Relaxed structures: CoPt4

In CoPt4, one Co atom in 5 was replaced by Fe, Ni or Cu. All runs used one cell of 25 atoms, in which the atoms and the lattice relaxed.

CoPt4 (I4/mmm), spin-polarized, relaxed in r2SCAN:
{"group": "I4/mmm", "cell": {"a": 2.725, "c": 19.574}, "sites": [["Co", "2a", 0, 0, 0], ["Pt", "4e", 0, 0, 0.1976], ["Pt", "4e", 0, 0, 0.4086]]}

Fe substituting for Co in CoPt4 (I4/mmm), 1 in 5, spin-polarized, relaxed in r2SCAN:
{"group": "I4/m", "cell": {"a": 6.098, "c": 19.62}, "sites": [["Co", "8h", 0.0952, 0.3077, 0.5], ["Fe", "2a", 0, 0, 0], ["Pt", "4e", 0, 0, 0.1979], ["Pt", "4e", 0, 0, 0.4097], ["Pt", "16i", 0.0999, 0.2996, 0.3022], ["Pt", "16i", 0.1016, 0.2997, 0.092]]}

Fe substituting for Co in CoPt4 (I4/mmm), 1 in 5, spin-polarized, relaxed in PBEsol:
{"group": "I4/m", "cell": {"a": 6.079, "c": 19.28}, "sites": [["Co", "8h", 0.0972, 0.2976, 0.5], ["Fe", "2a", 0, 0, 0], ["Pt", "4e", 0, 0, 0.1972], ["Pt", "4e", 0, 0, 0.4082], ["Pt", "16i", 0.1, 0.3004, 0.091], ["Pt", "16i", 0.1005, 0.3, 0.3025]]}

Ni substituting for Co in CoPt4 (I4/mmm), 1 in 5, spin-polarized, relaxed in r2SCAN:
{"group": "I4/m", "cell": {"a": 6.102, "c": 19.497}, "sites": [["Co", "8h", 0.0951, 0.2892, 0.5], ["Ni", "2a", 0, 0, 0], ["Pt", "4e", 0, 0, 0.1969], ["Pt", "4e", 0, 0, 0.4064], ["Pt", "16i", 0.0985, 0.2999, 0.0904], ["Pt", "16i", 0.1001, 0.3006, 0.3024]]}

Ni substituting for Co in CoPt4 (I4/mmm), 1 in 5, spin-polarized, relaxed in PBEsol:
{"group": "I4/m", "cell": {"a": 6.081, "c": 19.213}, "sites": [["Co", "8h", 0.096, 0.2898, 0.5], ["Ni", "2a", 0, 0, 0], ["Pt", "4e", 0, 0, 0.1969], ["Pt", "4e", 0, 0, 0.4069], ["Pt", "16i", 0.0985, 0.3003, 0.0905], ["Pt", "16i", 0.1003, 0.3004, 0.3026]]}

Cu substituting for Co in CoPt4 (I4/mmm), 1 in 5, spin-polarized, relaxed in r2SCAN:
{"group": "I4/m", "cell": {"a": 6.109, "c": 19.496}, "sites": [["Co", "8h", 0.093, 0.2895, 0.5], ["Cu", "2a", 0, 0, 0], ["Pt", "4e", 0, 0, 0.1966], ["Pt", "4e", 0, 0, 0.4064], ["Pt", "16i", 0.0992, 0.3007, 0.0909], ["Pt", "16i", 0.1009, 0.3002, 0.3022]]}

Cu substituting for Co in CoPt4 (I4/mmm), 1 in 5, spin-polarized, relaxed in PBEsol:
{"group": "I4/m", "cell": {"a": 6.091, "c": 19.207}, "sites": [["Co", "8h", 0.0932, 0.2875, 0.5], ["Cu", "2a", 0, 0, 0], ["Pt", "4e", 0, 0, 0.1965], ["Pt", "4e", 0, 0, 0.4064], ["Pt", "16i", 0.0989, 0.3011, 0.0908], ["Pt", "16i", 0.101, 0.3002, 0.3024]]}
